Ga4GeBi2Se (I-42m)

This crystal was built from Ga4GeSb2Se (I-42m) by replacing Sb by Bi.

Our DFT code relaxed the cell in r2SCAN, with our DFT code's soft PAW datasets, plane waves to 500 eV, Gaussian smearing of 0.1 eV. That geometry also served for MGGAC (VASP). A copy was also relaxed with PBEsol (our DFT code) and the machine-learned potential SevenNet-0.

Computing times, on virtual CPUs of a shared Intel Xeon server
Method | k-points | One run
r2SCAN (our DFT code) | 8×8×8 | 3.8 min on 1 CPU
PBEsol (our DFT code) | 8×8×8 | 2.8 min on 1 CPU
MGGAC (VASP) | 8×8×8 | not given
r2SCAN+rVV10+SOC (our DFT code) | 8×8×8 | 3.5 min on 4 CPUs
HSE06 (our DFT code) | 8×8×8 | 2.6 min on 16 CPUs
SevenNet-0 | n/a | under 1 s on 1 CPU
One run is the wall time to compute the 8-atom cell from scratch, at fixed geometry with those k-points, plus any analysis of its bands, orbitals and charges, which differs between methods.

Spin-orbit coupling is left out of the properties listed below, though the crystal holds Bi. MGGAC is a meta-GGA whose exchange comes from a model hole and depends on the kinetic energy density alone. The density of states is a broadened average over interpolated bands, and can be 20% or more from the value at the Fermi level itself.

The crystal is tetragonal, I-42m (No. 121), with a = 6.050 Å, c = 12.161 Å. Its sites are Ga 8i (0.261, 0.261, 0.3853); Ge 2a (0, 0, 0); Se 2b (0, 0, 1/2); Bi 4d (0, 1/2, 1/4).

At 0 K, r2SCAN finds no imaginary vibration at the zone centre.

Band gap (eV): r2SCAN gives 0.00, PBEsol gives 0.00, MGGAC gives 0.22
Formation energy (eV/atom): r2SCAN gives −0.136, PBEsol gives −0.060, SevenNet-0 gives −0.115
Volume per atom (Å³): r2SCAN gives 27.82, PBEsol gives 27.57, SevenNet-0 gives 29.02
Bulk modulus (GPa): SevenNet-0 gives 34
Density of states at E_F (states/eV per atom): r2SCAN gives 0.02, PBEsol gives 0.06
Highest phonon at Γ (cm⁻¹): r2SCAN gives 250, PBEsol gives 241, SevenNet-0 gives 209

It has no band gap in r2SCAN. It has none in HSE06 either.